Relaxed structures: TiMoSi

In TiMoSi, every Ti atom was replaced by V, Nb or Ta. Each began in the structure of TiMoSi, and the atoms and the lattice relaxed within its symmetry.

TiMoSi (Ima2), relaxed in PBEsol:
{"group": "Ima2", "cell": {"a": 4.939, "b": 5.974, "c": 5.918}, "sites": [["Mo", "4b", 0.25, 0.6689, 0.0902], ["Si", "4a", 0, 0, 0.2542], ["Ti", "4b", 0.25, 0.1553, 0.9056]]}

VMoSi (Ima2), relaxed in PBEsol:
{"group": "Ima2", "cell": {"a": 4.872, "b": 5.79, "c": 5.785}, "sites": [["Mo", "4b", 0.25, 0.6553, 0.0949], ["Si", "4a", 0, 0, 0.2467], ["V", "4b", 0.25, 0.1595, 0.9084]]}

NbMoSi (Ima2), relaxed in PBEsol:
{"group": "Ima2", "cell": {"a": 5.025, "b": 6.009, "c": 5.997}, "sites": [["Mo", "4b", 0.25, 0.6692, 0.0865], ["Nb", "4b", 0.25, 0.1534, 0.9076], ["Si", "4a", 0, 0, 0.2559]]}

VMoSi (Ima2), held on the lattice of TiMoSi, relaxed in r2SCAN:
{"group": "Ima2", "cell": {"a": 4.949, "b": 6.019, "c": 5.958}, "sites": [["Mo", "4b", 0.25, 0.6595, 0.093], ["Si", "4a", 0, 0, 0.2482], ["V", "4b", 0.25, 0.1601, 0.9088]]}

VMoSi (Ima2), held on the lattice of TiMoSi, relaxed in PBEsol:
{"group": "Ima2", "cell": {"a": 4.939, "b": 5.973, "c": 5.918}, "sites": [["Mo", "4b", 0.25, 0.6582, 0.0939], ["Si", "4a", 0, 0, 0.2479], ["V", "4b", 0.25, 0.1594, 0.9082]]}
